Cu4Si2Se5S (Cm)

Cu4Si2Se5S was built from Cu2SiS3 (Cmc21) by replacing 83.3% of the S by Se in an ordered pattern.

How was it computed?
The geometry is from HSE06 (VASP, 500 eV cutoff) under symmetry constraints. Values from r2SCAN (VASP) and the machine-learned potential PET-OMAD-S follow a separate relaxation.

Computing times, on virtual CPUs of a shared Intel Xeon server
Method | k-points | One run
HSE06 (VASP) | 3×3×3 | 9.3 min on 16 CPUs
r2SCAN (VASP) | 4×4×4 | 4.6 min on 4 CPUs
MS2 (VASP) | 4×4×4 | 12 min on 2 CPUs
SCAN0 (VASP) | 3×3×2 | 8.1 min on 8 CPUs
PET-OMAD-S | n/a | under 1 s on 1 CPU
One run is the wall time to compute the 12-atom cell from scratch, at fixed geometry with those k-points, plus any analysis of its bands, orbitals and charges, which differs between methods. Semilocal runs correct the energies, forces and stresses of HSE06 (VASP) for a coarse k-mesh, and a single run's time leaves them out.

The formation energy's elemental references include the S8 molecule. The HSE06 k-mesh is coarse, which can put its gap about 0.05 eV off.

Where are the atoms?
data_Cu4Si2Se5S
_symmetry_space_group_name_H-M 'Cm'
_symmetry_Int_Tables_number 8
_cell_length_a 6.706
_cell_length_b 11.585
_cell_length_c 6.315
_cell_angle_alpha 90
_cell_angle_beta 90.58
_cell_angle_gamma 90
loop_
_atom_site_label
_atom_site_fract_x
_atom_site_fract_y
_atom_site_fract_z
Si1 0.6678 0 0.519
Si2 0.3415 0 0.0333
S1 0.6499 0 0.1599
Se1 0.3459 0 0.6541
Se2 0.3224 0.339 0.6249
Se3 0.1812 0.1624 0.1217
Cu1 0.3313 0.3494 0.0078
Cu2 0.1625 0.1623 0.5009

What is known of its stability?
At 0 K, PET-OMAD-S finds no imaginary vibration at the zone centre. Its HSE06 energy of mixing from Cu2SiS3 and Cu2SiSe3 in the Cmc21 structure is +9 meV/atom.

What does the calculation predict?
Method | Band gap (eV) | Formation energy (eV/atom) | Volume per atom (Å³) | Bulk modulus (GPa)
HSE06 | 1.86 | −0.444 | 20.44 | n/a
r2SCAN | 1.01 | −0.380 | 20.09 | n/a
PET-OMAD-S | n/a | −0.303 | 19.65 | 75

In HSE06 the gap is indirect. SCAN0 typically makes a semiconductor's gap 0.7 eV too wide. The hybrid SCAN0 in the program VASP disagrees on the band gap, giving 2.72 eV.